Relaxed structures: MoCoSi

Films of MoCoSi with (110) faces were cut to different thicknesses. Each has the bulk's composition, and bare surfaces. Indices refer to the conventional cell of the ordered crystal (F-43m). The in-plane lattice was held at the bulk's, and all atoms relaxed.

The (110) surface of MoCoSi (F-43m), 9.8 Å film, relaxed in PBE (Quantum ESPRESSO):
15
Lattice="5.5461 0 0 0 3.9217 0 0 0 20.8425" pbc="T T F"
Si 1.346 0 6.401
Mo 4.207 0 6.567
Co 2.809 1.961 6.656
Mo 1.364 1.961 8.422
Si 4.161 1.961 8.448
Co 5.524 0 8.509
Si 1.392 0 10.421
Mo 4.146 0 10.421
Co 2.783 1.961 10.421
Co 5.524 0 12.333
Mo 1.364 1.961 12.42
Si 4.161 1.961 12.395
Co 2.809 1.961 14.187
Mo 4.207 0 14.276
Si 1.346 0 14.441
